Crystal record: AuBi4GaS8 (C2/m)

AuBi4GaS8 was built from CuBi4GaS8 (C2/m; itself made from MnBi2Te4 by substitution) by replacing Cu by Au.

How was it computed?
PBE+D3(BJ): plane-wave DFT (VASP), gave the structure
HSEsol: hybrid DFT (VASP), at the PBE+D3(BJ) geometry
PET-OMAD-S+D3(BJ): machine-learned potential, relaxed for itself

Computing times, on virtual CPUs of a shared server
Method | k-points | One run
PBE+D3(BJ) (VASP) | 6×4×6 | 3 min on 8 CPUs
rSCAN (VASP) | 6×4×6 | 8 min on 12 CPUs
HSEsol (VASP) | 4×2×4 | 15 min on 16 CPUs
PET-OMAD-S+D3(BJ) | n/a | under 1 s on 1 CPU
One run is the wall time to compute the 14-atom cell from scratch, at fixed geometry with those k-points, plus any analysis of its bands, orbitals and charges, which differs between methods.

A machine-learned potential finds that this structure, once disturbed, distorts and gains at least 16 meV per atom. Spin-orbit coupling is left out of the properties listed below, though the crystal holds Bi. The formation energy's elemental references include the S8 molecule.

What does the calculation predict?
Method | Band gap (eV) | Formation energy (eV/atom) | Volume per atom (Å³) | Bulk modulus (GPa)
PBE+D3(BJ) | 0.77 | −0.399 | 23.75 | n/a
HSEsol | 1.31 | n/a | n/a | n/a
PET-OMAD-S+D3(BJ) | n/a | −0.434 | 22.11 | 40

In PBE+D3(BJ) the gap is indirect; the conduction edge is mainly S p and Ga s.

What is known of its stability?
At 0 K, PET-OMAD-S+D3(BJ) finds it unstable, with imaginary vibration at the zone centre (down to 50i cm⁻¹).

Where are the atoms?
The crystal is monoclinic (C2/m). Its primitive cell in POSCAR format:
AuBi4GaS8
1.0
-4.0032 0 0
0 -6.9097 -0.2978
2.0016 1.7885 12.0992
S Au Ga Bi
8 1 1 4
Direct
0.3085 0.4258 0.6171
0.1987 0.0411 0.3975
0.0662 0.2819 0.1325
0.4507 0.1705 0.9014
0.8013 0.9589 0.6025
0.6915 0.5742 0.3829
0.5493 0.8295 0.0986
0.9338 0.7181 0.8675
0.5 0.5 0
0 0 0
0.8683 0.2947 0.7366
0.6392 0.1939 0.2784
0.3608 0.8061 0.7216
0.1317 0.7053 0.2634